Hexagonal Ti4GaC2P from first principles

Ti4GaC2P was built from Ti4InC2P (P-6m2) by replacing In by Ga.

How was it computed?
We optimised the atoms and lattice with plane-wave r2SCAN in our DFT code, keeping the symmetry. For comparison we relaxed it with the hybrid HSE06 (our DFT code) and PBEsol (our DFT code).

Computing times, on virtual CPUs of a shared AMD EPYC server
Method | k-points | One run
r2SCAN (our DFT code) | 13×13×3 | 43 s on 1 CPU
PBEsol (our DFT code) | 13×13×3 | 20 s on 1 CPU
r2SCAN+SOC (our DFT code) | 13×13×3 | 74 s on 1 CPU
OFR2 (VASP) | 13×13×3 | not given
HSE06 (our DFT code) | 11×11×3 | 41 s on 4 CPUs
HISS (our DFT code) | 11×11×3 | 43 s on 4 CPUs
One run is the wall time to compute the 8-atom cell from scratch, at fixed geometry with those k-points, plus any analysis of its bands, orbitals and charges, which differs between methods.

The formation energy's elemental references include diamond-cubic C and orthorhombic P. The resistivity is only the part that phonons cause in a perfect, ordered crystal, by the Boltzmann equation with harmonic phonons and no thermal expansion. In tests, half of 74 compounds measured 1.1 to 2 times r2SCAN's value, or 1.2 to 2.1 times PBEsol's, in part from their defects. A quarter measured more, carbides often several times as much, and a few about a third less than was computed. The mean over directions is the inverse of the mean conductivity, and is near a polycrystal's value. HSE06 tends to make a metal's bands too wide and its moments too large, so a GGA is often nearer to measurement.

What does the calculation predict?
Property | Method and value
Formation energy (eV/atom) | r2SCAN gives −1.014, HSE06 gives −1.020, PBEsol gives −0.964
Volume per atom (Å³) | r2SCAN gives 13.13, HSE06 gives 12.95, PBEsol gives 12.81
Resistivity from phonons at 300 K (mean over directions), in μΩ cm | r2SCAN gives 25.6, PBEsol gives 24.2
Bulk modulus (GPa) | PBEsol gives 167

It has no band gap in r2SCAN, and the states at the Fermi level are mainly Ti d. It has none in HSE06 or HISS either.

What is known of its stability?
At 0 K, r2SCAN finds no imaginary vibration in a supercell of 400 atoms.

Where are the atoms?
The crystal is hexagonal (P-6m2). Its primitive cell in extended XYZ format, in Å:
8
Lattice="3.1289 0 0 -1.5645 2.7097 0 0 0 12.3896" pbc="T T T"
C 1.564 0.903 3.28
C 1.564 0.903 9.109
P 0 1.806 6.195
Ti 0 0 4.471
Ti 0 0 7.919
Ti 0 1.806 2.167
Ti 0 1.806 10.223
Ga 0 0 0